Relaxed structures: PtTe

A second layer was laid on a sheet of PtTe, in different stackings. The atoms and the in-plane lattice relaxed, and the threefold axis kept the layers from sliding.

A sheet of PtTe, relaxed in rev-vdW-DF2 (Quantum ESPRESSO):
4
Lattice="3.966 0 0 -1.983 3.4347 0 0 0 16.9639" pbc="T T F"
Te 0 0 6.454
Pt 1.983 1.145 7.753
Pt 0 2.29 9.211
Te 0 0 10.51

A sheet of PtTe, relaxed in LDA (SIESTA):
4
Lattice="3.9105 0 0 -1.9553 3.3866 0 0 0 16.9639" pbc="T T F"
Te 0 0 6.477
Pt 1.955 1.129 7.795
Pt 0 2.258 9.169
Te 0 0 10.487

A sheet of PtTe, two layers, parallel, Te over Pt, relaxed in rev-vdW-DF2 (Quantum ESPRESSO):
8
Lattice="3.9602 0 0 -1.9801 3.4296 0 0 0 24.0756" pbc="T T F"
Te 0 0 6.397
Pt 1.98 1.143 7.694
Pt 0 2.286 9.153
Te 0 0 10.478
Te 0 2.286 13.597
Pt 0 0 14.922
Pt 1.98 1.143 16.382
Te 0 2.286 17.679

A sheet of PtTe, two layers, parallel, Te over Pt, relaxed in LDA (SIESTA):
8
Lattice="3.9203 0 0 -1.9602 3.3951 0 0 0 24.0756" pbc="T T F"
Te 0 0 6.56
Pt 1.96 1.132 7.856
Pt 0 2.263 9.233
Te 0 0 10.555
Te 0 2.263 13.521
Pt 0 0 14.843
Pt 1.96 1.132 16.219
Te 0 2.263 17.516

A sheet of PtTe, two layers, parallel, Te over Te, relaxed in rev-vdW-DF2 (Quantum ESPRESSO):
8
Lattice="3.9814 0 0 -1.9907 3.448 0 0 0 24.7756" pbc="T T F"
Te 0 0 6.599
Pt 1.991 1.149 7.888
Pt 0 2.299 9.348
Te 0 0 10.63
Te 0 0 14.146
Pt 1.991 1.149 15.428
Pt 0 2.299 16.888
Te 0 0 18.176

A sheet of PtTe, two layers, parallel, Te over Te, relaxed in LDA (SIESTA):
8
Lattice="3.9449 0 0 -1.9724 3.4164 0 0 0 24.7756" pbc="T T F"
Te 0 0 6.776
Pt 1.972 1.139 8.059
Pt 0 2.278 9.438
Te 0 0 10.711
Te 0 0 14.065
Pt 1.972 1.139 15.338
Pt 0 2.278 16.716
Te 0 0 18

A sheet of PtTe, two layers, turned 180°, Te over Pt, relaxed in rev-vdW-DF2 (Quantum ESPRESSO):
8
Lattice="3.9663 0 0 -1.9832 3.435 0 0 0 24.0756" pbc="T T F"
Te 0 0 6.489
Pt 1.983 1.145 7.778
Pt 0 2.29 9.234
Te 0 0 10.562
Te 0 2.29 13.522
Pt 1.983 1.145 14.834
Pt 0 0 16.295
Te 0 2.29 17.588

A sheet of PtTe, two layers, turned 180°, Te over Pt, relaxed in LDA (SIESTA):
8
Lattice="3.925 0 0 -1.9625 3.3992 0 0 0 24.0756" pbc="T T F"
Te 0 0 6.645
Pt 1.963 1.133 7.934
Pt 0 2.266 9.308
Te 0 0 10.633
Te 0 2.266 13.451
Pt 1.963 1.133 14.762
Pt 0 0 16.138
Te 0 2.266 17.432

A sheet of PtTe, two layers, turned 180°, Te over Te, relaxed in rev-vdW-DF2 (Quantum ESPRESSO):
8
Lattice="4.0107 0 0 -2.0054 3.4734 0 0 0 24.7756" pbc="T T F"
Te 0 0 6.786
Pt 2.005 1.158 8.056
Pt 0 2.316 9.503
Te 0 0 10.748
Te 0 0 14.028
Pt 0 2.316 15.273
Pt 2.005 1.158 16.72
Te 0 0 17.989

A sheet of PtTe, two layers, turned 180°, Te over Te, relaxed in LDA (SIESTA):
8
Lattice="3.9648 0 0 -1.9824 3.4336 0 0 0 24.7756" pbc="T T F"
Te 0 0 6.899
Pt 1.982 1.145 8.171
Pt 0 2.289 9.544
Te 0 0 10.786
Te 0 0 13.99
Pt 0 2.289 15.232
Pt 1.982 1.145 16.605
Te 0 0 17.877
